Mg2Zn3Al (R-3m)

The starting structure is a calculated one from the Alexandria database (agm005684702).

The geometry is from r2SCAN (our DFT code, 500 eV cutoff) under symmetry constraints. Values from the hybrid HSE06 (our DFT code) follow a separate relaxation.

Computing times, on virtual CPUs of a shared AMD EPYC server
Method | k-points | One run
r2SCAN (our DFT code) | 9×9×9 | 40 s on 1 CPU
r2SCAN+D3(BJ) (GPAW) | 9×9×9 | not given
HSE06 (our DFT code) | 7×7×7 | 46 s on 4 CPUs
One run is the wall time to compute the 6-atom cell from scratch, at fixed geometry with those k-points, plus any analysis of its bands, orbitals and charges, which differs between methods.

The plasma energy is the unscreened one, from the bands' slopes on the Fermi surface, which was sampled on a fine grid of its own, and not on the k-mesh. It is not the plasmon's energy, which is shifted by transitions between bands. Among metals that have been measured, Drude fits to optical data mostly come within 10% of such values for simple and noble metals. They are up to about 40% lower for transition metals and their compounds, and lower still for strongly correlated ones. The mean over directions is a root mean square. The resistivity is only the part that phonons cause in a perfect, ordered crystal, by the Boltzmann equation with harmonic phonons and no thermal expansion. In tests, half of 74 compounds measured 1.1 to 2 times r2SCAN's value, or 1.2 to 2.1 times PBEsol's, in part from their defects. A quarter measured more, carbides often several times as much, and a few about a third less than was computed. The mean over directions is the inverse of the mean conductivity, and is near a polycrystal's value. HSE06 tends to make a metal's bands too wide and its moments too large, so a GGA is often nearer to measurement.

The crystal is trigonal (R-3m). Its primitive cell in JSON:
{"lattice_angstrom": [[2.604, 1.5034, 4.257], [-2.604, 1.5034, 4.257], [0.0, -3.0068, 4.257]], "species": ["Mg", "Mg", "Al", "Zn", "Zn", "Zn"], "fractional": [[0.3748, 0.3748, 0.3748], [0.6252, 0.6252, 0.6252], [0.0, 0.0, 0.0], [0.0, 0.0, 0.5], [0.5, 0.0, 0.0], [0.0, 0.5, 0.0]]}

Property | Method and value
Formation energy (eV/atom) | r2SCAN gives −0.098, HSE06 gives −0.071
Volume per atom (Å³) | r2SCAN gives 16.67, HSE06 gives 17.31
Resistivity from phonons at 300 K (mean over directions), in μΩ cm | r2SCAN gives 10.8
Drude plasma energy (mean over directions), in eV | r2SCAN gives 6.82

It has no band gap in r2SCAN. It has none in HSE06 either.

At 0 K, r2SCAN finds no imaginary vibration in a supercell of 48 atoms.